Relaxed structures: Ga4Al4Se7S

One point defect at a time was put into Ga4Al4Se7S: Ga vacancy (site 1 of 4); Se-on-Ga antisite (site 3 of 4); Se vacancy (site 7 of 7). The perfect cell has 48 atoms. Its lattice was held, and the atoms relaxed.

Ga4Al4Se7S (P3m1), relaxed in r2SCAN+D3(BJ):
{"group": "P3m1", "cell": {"a": 3.726, "c": 32.371}, "sites": [["Al", "1a", 0, 0, 0.0415], ["Al", "1a", 0, 0, 0.4586], ["Al", "1a", 0, 0, 0.9621], ["Al", "1c", "2/3", "1/3", 0.7106], ["Ga", "1a", 0, 0, 0.5353], ["Ga", "1b", "1/3", "2/3", 0.2089], ["Ga", "1b", "1/3", "2/3", 0.2841], ["Ga", "1c", "2/3", "1/3", 0.7873], ["S", "1a", 0, 0, 0.1782], ["Se", "1a", 0, 0, 0.3203], ["Se", "1a", 0, 0, 0.6754], ["Se", "1a", 0, 0, 0.8236], ["Se", "1b", "1/3", "2/3", 0.0771], ["Se", "1b", "1/3", "2/3", 0.9267], ["Se", "1c", "2/3", "1/3", 0.4235], ["Se", "1c", "2/3", "1/3", 0.5717]]}

A neutral Ga vacancy (site 1 of 4) in Ga4Al4Se7S (P3m1), 48-atom cell, spin-polarized, relaxed in r2SCAN+D3(BJ):
{"group": "P31m", "cell": {"a": 6.454, "c": 32.371}, "sites": [["Al", "1a", 0, 0, 0.7532], ["Al", "2b", "1/3", "2/3", 0.7067], ["Al", "3c", 0, 0.3332, 0.0325], ["Al", "3c", 0, 0.3332, 0.9527], ["Al", "3c", 0, 0.3342, 0.4666], ["Ga", "2b", "1/3", "2/3", 0.7837], ["Ga", "3c", 0, 0.3337, 0.5436], ["Ga", "3c", 0, 0.6667, 0.2836], ["Ga", "3c", 0, 0.6667, 0.2081], ["S", "3c", 0, 0.3333, 0.1771], ["Se", "1a", 0, 0, 0.4315], ["Se", "1a", 0, 0, 0.5798], ["Se", "2b", "1/3", "2/3", 0.4311], ["Se", "2b", "1/3", "2/3", 0.5803], ["Se", "3c", 0, 0.2925, 0.6882], ["Se", "3c", 0, 0.2957, 0.8088], ["Se", "3c", 0, 0.3333, 0.3198], ["Se", "3c", 0, 0.6663, 0.9171], ["Se", "3c", 0, 0.6666, 0.0682]]}

A neutral Ga vacancy (site 1 of 4) in Ga4Al4Se7S (P3m1), 48-atom cell, spin-polarized, relaxed in rVV10:
{"group": "P31m", "cell": {"a": 6.587, "c": 32.267}, "sites": [["Al", "1a", 0, 0, 0.7584], ["Al", "2b", "1/3", "2/3", 0.7043], ["Al", "3c", 0, 0.3331, 0.0336], ["Al", "3c", 0, 0.3333, 0.9532], ["Al", "3c", 0, 0.3339, 0.4648], ["Ga", "2b", "1/3", "2/3", 0.7832], ["Ga", "3c", 0, 0.3332, 0.543], ["Ga", "3c", 0, 0.6667, 0.2844], ["Ga", "3c", 0, 0.6667, 0.2071], ["S", "3c", 0, 0.3333, 0.1754], ["Se", "1a", 0, 0, 0.429], ["Se", "1a", 0, 0, 0.5805], ["Se", "2b", "1/3", "2/3", 0.4287], ["Se", "2b", "1/3", "2/3", 0.5807], ["Se", "3c", 0, 0.2926, 0.6868], ["Se", "3c", 0, 0.2985, 0.8115], ["Se", "3c", 0, 0.3333, 0.3217], ["Se", "3c", 0, 0.6663, 0.917], ["Se", "3c", 0, 0.6665, 0.0699]]}

A neutral Se-on-Ga antisite (site 3 of 4) in Ga4Al4Se7S (P3m1), 48-atom cell, spin-polarized, relaxed in r2SCAN+D3(BJ):
48
Lattice="5.5896 3.2272 0 0 -6.4543 0 0 0 -32.3715" pbc="T T T"
Al 1.927 -3.206 -31.136
Al 0.076 0.04 -31.124
Al 3.78 0.039 -31.136
Se 0.064 -2.121 -29.996
Se 3.788 -2.117 -29.996
Se 1.93 1.111 -29.964
Se 0.009 -6.446 -26.669
Se 1.873 -3.218 -26.669
Se 3.736 0.008 -26.669
Ga 0.009 -4.295 -25.492
Ga 3.735 -4.295 -25.492
Ga 1.872 -1.067 -25.492
Al 0.005 -4.297 -23.009
Al 3.731 -4.297 -23.009
Al 1.868 -1.069 -23.009
Se 0.004 -6.448 -21.872
Se 1.868 -3.221 -21.872
Se 3.731 0.006 -21.872
Se 3.662 -4.328 -18.515
Se 1.799 -1.101 -18.521
Se 5.525 -1.101 -18.521
Ga 1.796 -3.251 -17.338
Ga 5.527 -3.251 -17.338
Ga 3.662 -0.028 -17.338
Al 1.791 -3.254 -14.855
Al 5.521 -3.254 -14.855
Al 3.657 -0.031 -14.855
Se 3.655 -4.331 -13.725
Se 1.793 -1.103 -13.715
Se 5.52 -1.104 -13.715
Se 1.761 -3.273 -10.372
Se 5.367 -3.347 -10.384
Se 3.628 -0.053 -10.372
Ga 1.651 -5.493 -9.394
Ga 3.592 -2.166 -9.12
Ga 5.503 0.979 -9.119
Se 1.693 -5.47 -6.975
Ga 0.168 -2.289 -6.698
Ga 3.684 -1.925 -6.698
S 5.561 -3.236 -6.016
S 2.011 -2.749 -5.467
S 4.209 -0.1 -5.466
Se 0.07 -2.107 -2.452
Se 3.803 -2.119 -2.453
Se 1.93 1.11 -2.514
Al 1.934 -3.21 -1.34
Al 0.09 0.048 -1.324
Al 3.78 0.046 -1.34

A neutral Se-on-Ga antisite (site 3 of 4) in Ga4Al4Se7S (P3m1), 48-atom cell, spin-polarized, relaxed in rVV10:
48
Lattice="5.7049 3.2937 0 0 -6.5874 0 0 0 -32.267" pbc="T T T"
Al 1.964 -3.272 -31.02
Al 0.074 0.037 -31.007
Al 3.858 0.036 -31.02
Se 0.063 -2.167 -29.863
Se 3.864 -2.163 -29.862
Se 1.968 1.131 -29.836
Se 0.01 -6.579 -26.642
Se 1.912 -3.285 -26.642
Se 3.814 0.009 -26.642
Ga 0.01 -4.383 -25.436
Ga 3.813 -4.383 -25.436
Ga 1.912 -1.089 -25.436
Al 0.005 -4.385 -22.921
Al 3.809 -4.385 -22.921
Al 1.907 -1.091 -22.921
Se 0.005 -6.581 -21.77
Se 1.907 -3.287 -21.77
Se 3.808 0.007 -21.77
Se 3.741 -4.413 -18.504
Se 1.84 -1.119 -18.51
Se 5.643 -1.119 -18.51
Ga 1.837 -3.313 -17.296
Ga 5.644 -3.314 -17.296
Ga 3.741 -0.024 -17.296
Al 1.831 -3.317 -14.781
Al 5.638 -3.317 -14.781
Al 3.735 -0.027 -14.781
Se 3.734 -4.417 -13.639
Se 1.833 -1.122 -13.629
Se 5.637 -1.123 -13.629
Se 5.501 -3.404 -10.402
Se 1.808 -3.341 -10.395
Se 3.709 -0.046 -10.396
Ga 1.704 -5.597 -9.357
Ga 3.677 -2.206 -9.118
Ga 5.626 1.005 -9.118
Se 1.715 -5.59 -6.871
Ga 0.161 -2.343 -6.652
Ga 3.749 -1.972 -6.652
S 5.64 -3.324 -5.936
S 2.045 -2.832 -5.418
S 4.268 -0.095 -5.418
Se 0.07 -2.153 -2.468
Se 3.881 -2.166 -2.469
Se 1.968 1.13 -2.527
Al 1.973 -3.277 -1.342
Al 0.089 0.046 -1.325
Al 3.858 0.044 -1.342

A neutral Se vacancy (site 7 of 7) in Ga4Al4Se7S (P3m1), 48-atom cell, relaxed in r2SCAN+D3(BJ):
{"group": "P31m", "cell": {"a": 6.454, "c": 32.371}, "sites": [["Al", "1a", 0, 0, 0.7085], ["Al", "2b", "1/3", "2/3", 0.7077], ["Al", "3c", 0, 0.3167, 0.4618], ["Al", "3c", 0, 0.3333, 0.9612], ["Al", "3c", 0, 0.3333, 0.0407], ["Ga", "1a", 0, 0, 0.7851], ["Ga", "2b", "1/3", "2/3", 0.7846], ["Ga", "3c", 0, 0.2824, 0.5391], ["Ga", "3c", 0, 0.6668, 0.2097], ["Ga", "3c", 0, 0.6669, 0.285], ["S", "3c", 0, 0.3334, 0.179], ["Se", "1a", 0, 0, 0.421], ["Se", "2b", "1/3", "2/3", 0.4297], ["Se", "2b", "1/3", "2/3", 0.5711], ["Se", "3c", 0, 0.3319, 0.6728], ["Se", "3c", 0, 0.3339, 0.3212], ["Se", "3c", 0, 0.334, 0.8212], ["Se", "3c", 0, 0.6667, 0.0763], ["Se", "3c", 0, 0.6667, 0.9257]]}

A neutral Se vacancy (site 7 of 7) in Ga4Al4Se7S (P3m1), 48-atom cell, relaxed in rVV10:
{"group": "P31m", "cell": {"a": 6.587, "c": 32.267}, "sites": [["Al", "1a", 0, 0, 0.7083], ["Al", "2b", "1/3", "2/3", 0.7074], ["Al", "3c", 0, 0.3193, 0.4608], ["Al", "3c", 0, 0.3333, 0.9607], ["Al", "3c", 0, 0.3333, 0.0409], ["Ga", "1a", 0, 0, 0.7861], ["Ga", "2b", "1/3", "2/3", 0.7855], ["Ga", "3c", 0, 0.2852, 0.5397], ["Ga", "3c", 0, 0.6669, 0.2087], ["Ga", "3c", 0, 0.6669, 0.2857], ["S", "3c", 0, 0.3335, 0.1772], ["Se", "1a", 0, 0, 0.4201], ["Se", "2b", "1/3", "2/3", 0.4276], ["Se", "2b", "1/3", "2/3", 0.5732], ["Se", "3c", 0, 0.3316, 0.6719], ["Se", "3c", 0, 0.334, 0.3229], ["Se", "3c", 0, 0.3342, 0.8232], ["Se", "3c", 0, 0.6667, 0.077], ["Se", "3c", 0, 0.6667, 0.9247]]}
